Relaxed structures: SnSiGe2

One point defect at a time was put into SnSiGe2: Ge-on-Si antisite (site 1 of 2); Sn vacancy (site 1 of 2). The perfect cell has 32 atoms. Its lattice was held, and the atoms relaxed.

SnSiGe2 (R3m), relaxed in LDA (VASP):
{"group": "R3m", "cell": {"a": 4.087, "c": 40.181}, "sites": [["Ge", "3a", 0, 0, 0.0684], ["Ge", "3a", 0, 0, 0.312], ["Ge", "3a", 0, 0, 0.5563], ["Ge", "3a", 0, 0, 0.8126], ["Si", "3a", 0, 0, 0.4972], ["Si", "3a", 0, 0, 0.753], ["Sn", "3a", 0, 0, 0.0031], ["Sn", "3a", 0, 0, 0.2474]]}

A neutral Ge-on-Si antisite (site 1 of 2) in SnSiGe2 (R3m), 32-atom cell, relaxed in LDA (VASP):
{"group": "R3m", "cell": {"a": 8.174, "c": 40.181}, "sites": [["Ge", "3a", 0, 0, 0.0029], ["Ge", "3a", 0, 0, 0.188], ["Ge", "3a", 0, 0, 0.4318], ["Ge", "3a", 0, 0, 0.6875], ["Ge", "3a", 0, 0, 0.9427], ["Ge", "9b", 0, 0.5, 0.9437], ["Ge", "9b", 0.0003, 0.5002, 0.1878], ["Ge", "9b", 0.1667, 0.3334, 0.7649], ["Ge", "9b", 0.1689, 0.3378, 0.0211], ["Si", "3a", 0, 0, 0.7471], ["Si", "9b", 0.0001, 0.5, 0.0028], ["Si", "9b", 0.167, 0.334, 0.0805], ["Sn", "3a", 0, 0, 0.2527], ["Sn", "3a", 0, 0, 0.4969], ["Sn", "9b", 0.001, 0.5005, 0.2524], ["Sn", "9b", 0.1667, 0.3334, 0.8302]]}

A neutral Sn vacancy (site 1 of 2) in SnSiGe2 (R3m), 32-atom cell, relaxed in LDA (VASP):
{"group": "R3m", "cell": {"a": 8.174, "c": 40.181}, "sites": [["Ge", "3a", 0, 0, 0.1886], ["Ge", "3a", 0, 0, 0.4417], ["Ge", "3a", 0, 0, 0.6868], ["Ge", "3a", 0, 0, 0.9362], ["Ge", "9b", 0.0875, 0.5437, 0.6822], ["Ge", "9b", 0.1668, 0.3335, 0.2671], ["Ge", "9b", 0.1673, 0.3346, 0.522], ["Ge", "9b", 0.1692, 0.3385, 0.7772], ["Si", "3a", 0, 0, 0.2484], ["Si", "3a", 0, 0, 0.5022], ["Si", "9b", 0.1671, 0.3341, 0.8366], ["Si", "9b", 0.1676, 0.3352, 0.5827], ["Sn", "3a", 0, 0, 0.752], ["Sn", "9b", 0.0036, 0.5018, 0.7479], ["Sn", "9b", 0.0189, 0.5095, 0]]}
